Computed properties of Ru6Zn5Sn (Cmmm)

Ru6Zn5Sn was built from Ru6Al5Ge (Cmmm) by replacing Ge by Sn, then replacing Al by Zn.

Structure relaxed by r2SCAN in the program VASP. Relaxed separately: PBEsol (VASP).

Computing times, on virtual CPUs of a shared Intel Xeon server
Method | k-points | One run
r2SCAN (VASP) | 8×8×5 | 12 min on 16 CPUs
PBEsol (VASP) | 8×8×5 | 4.2 min on 8 CPUs
One run is the wall time to compute the 12-atom cell from scratch, at fixed geometry with those k-points, plus any analysis of its bands, orbitals and charges, which differs between methods.

A machine-learned potential finds that this structure, once disturbed, distorts and gains at least 20 meV per atom. r2SCAN tends to overstate a metal's moments. The density of states is a broadened average over interpolated bands, and can be 20% or more from the value at the Fermi level itself. The spins were started parallel, and another order may lie lower.

The crystal is orthorhombic (Cmmm). Its primitive cell in JSON:
{"lattice_angstrom": [[2.1485, -6.4465, 0.0], [2.1485, 6.4465, 0.0], [0.0, 0.0, 6.0874]], "species": ["Zn", "Zn", "Zn", "Zn", "Zn", "Sn", "Ru", "Ru", "Ru", "Ru", "Ru", "Ru"], "fractional": [[0.5, 0.5, 0.0], [0.8382, 0.1618, 0.0], [0.1618, 0.8382, 0.0], [0.8334, 0.1666, 0.5], [0.1666, 0.8334, 0.5], [0.5, 0.5, 0.5], [0.0, 0.0, 0.2441], [0.0, 0.0, 0.7559], [0.674, 0.326, 0.241], [0.326, 0.674, 0.759], [0.326, 0.674, 0.241], [0.674, 0.326, 0.759]]}

At 0 K, the machine-learned potential PET-OMat-S finds it unstable, with imaginary vibration at the zone centre (down to 56i cm⁻¹). In r2SCAN it is unstable against its elements.

Property | Method and value
Formation energy (eV/atom) | r2SCAN gives 0.065, PBEsol gives 0.119
Spin moment per atom (μB) | r2SCAN gives 0.42, PBEsol gives 0.17
Volume per atom (Å³) | r2SCAN gives 14.05, PBEsol gives 13.76
Density of states within 0.4 eV of E_F (states/eV per atom) | r2SCAN gives 0.84, PBEsol gives 1.20

It has no band gap in r2SCAN, and the states at the Fermi level are mainly Ru d.